Computed properties of FeAuBi3 (P21/m)

This crystal was derived from NiAuBi3 (P21/m) by replacing Ni by Fe.

Our DFT code relaxed the cell in r2SCAN, with our DFT code's soft PAW datasets, plane waves to 500 eV, Gaussian smearing of 0.1 eV. That geometry also served for PBEsol+SOC (VASP). A copy was also relaxed with the hybrid HSE06 (our DFT code) and PBEsol (our DFT code).

Computing times, on virtual CPUs of a shared Intel Xeon server
Method | k-points | One run
r2SCAN (our DFT code) | 4×7×4 | 1.7 min on 4 CPUs
PBEsol (our DFT code) | 4×7×4 | 3.4 min on 1 CPU
PBEsol+SOC (VASP) | 4×7×4 | not given
r2SCAN (our DFT code, second run) | 4×7×4 | 1.9 min on 2 CPUs
HISS (our DFT code) | 4×7×4 | 3.6 min on 12 CPUs
HSE06 (our DFT code) | 4×7×4 | 3.1 min on 12 CPUs
One run is the wall time to compute the 10-atom cell from scratch, at fixed geometry with those k-points, plus any analysis of its bands, orbitals and charges, which differs between methods.

r2SCAN tends to overstate a metal's moments. HSE06 tends to make a metal's bands too wide and its moments too large, so a GGA is often nearer to measurement. The density of states is a broadened average over interpolated bands, and can be 20% or more from the value at the Fermi level itself. The spins were started parallel, and another order may lie lower.

The crystal is monoclinic (P21/m). Its primitive cell in POSCAR format:
FeAuBi3
1.0
0 -1.2195 7.823
4.088 0 0
0 7.9589 -0.0751
Fe Au Bi
2 2 6
Direct
0.0599 0.75 0.0723
0.9401 0.25 0.9277
0.3959 0.75 0.7092
0.6041 0.25 0.2908
0.026 0.75 0.7079
0.974 0.25 0.2921
0.3475 0.75 0.3328
0.6525 0.25 0.6672
0.7048 0.75 0.0251
0.2952 0.25 0.9749

Property | r2SCAN | HSE06 | PBEsol | PBEsol+SOC
Formation energy (eV/atom) | 0.143 | 0.107 | 0.068 | n/a
Spin moment per atom (μB) | 0.47 | 0.53 | 0.35 | 0.40
Volume per atom (Å³) | 25.42 | 25.71 | 24.11 | n/a
Bulk modulus (GPa) | n/a | n/a | 64 | n/a
Density of states at E_F (states/eV per atom) | 0.46 | 0.33 | 0.55 | 0.58
Shear modulus (GPa) | n/a | n/a | 21 | n/a

It has no band gap in r2SCAN, and the states at the Fermi level are mainly Bi p and Fe d. It has none in HISS or HSE06 either. With 5×10×5 k-points in place of 4×7×4, r2SCAN gives a density of states at E_F of 0.50 states/eV per atom.

At 0 K, r2SCAN finds no imaginary vibration at the zone centre. In r2SCAN it is unstable against its elements.